Sc12AlSn3 (P4/mmm)

Sc12AlSn3 was modelled from La12AlSn3 (P4/mmm) by replacing La by Sc.

Method
We optimised the atoms and lattice with plane-wave r2SCAN in VASP, keeping the symmetry. For comparison we relaxed it with PBEsol (VASP), the machine-learned potential MACE-MPA-0 and BEEF-vdW (VASP).

Computing times, on virtual CPUs of a shared Intel Xeon server
Method | k-points | One run
r2SCAN (VASP) | 8×8×2 | 4.3 min on 16 CPUs
PBEsol (VASP) | 8×8×2 | 96 s on 16 CPUs
BEEF-vdW (VASP) | 8×8×2 | 4 min on 16 CPUs
MACE-MPA-0 | n/a | under 1 s on 1 CPU
One run is the wall time to compute the 16-atom cell from scratch, at fixed geometry with those k-points, plus any analysis of its bands, orbitals and charges, which differs between methods.

BEEF-vdW is a GGA with nonlocal correlation for dispersion forces, fitted with surface chemistry in mind. The density of states is a broadened average over interpolated bands, and can be 20% or more from the value at the Fermi level itself.

Structure
The crystal is tetragonal (P4/mmm). Its primitive cell in POSCAR format:
Sc12AlSn3
1.0
4.4869 0 0
0 4.4869 0
0 0 18.0248
Al Sn Sc
1 3 12
Direct
0.5 0.5 0
0.5 0.5 0.5
0.5 0.5 0.2477
0.5 0.5 0.7523
0 0 0
0 0 0.5
0 0 0.2474
0 0 0.7526
0 0.5 0.1199
0 0.5 0.8801
0.5 0 0.1199
0.5 0 0.8801
0 0.5 0.3736
0 0.5 0.6264
0.5 0 0.3736
0.5 0 0.6264

Properties
Property | r2SCAN | PBEsol | MACE-MPA-0 | BEEF-vdW
Formation energy (eV/atom) | −0.401 | −0.416 | −0.381 | −0.356
Volume per atom (Å³) | 22.68 | 21.71 | 22.95 | 22.55
Bulk modulus (GPa) | n/a | n/a | 60 | n/a
Density of states within 0.4 eV of E_F (states/eV per atom) | 1.49 | 1.49 | n/a | 1.54

It has no band gap in r2SCAN, and the states at the Fermi level are mainly Sc d.

Stability
At 0 K, MACE-MPA-0 finds no imaginary vibration in a supercell of 64 atoms.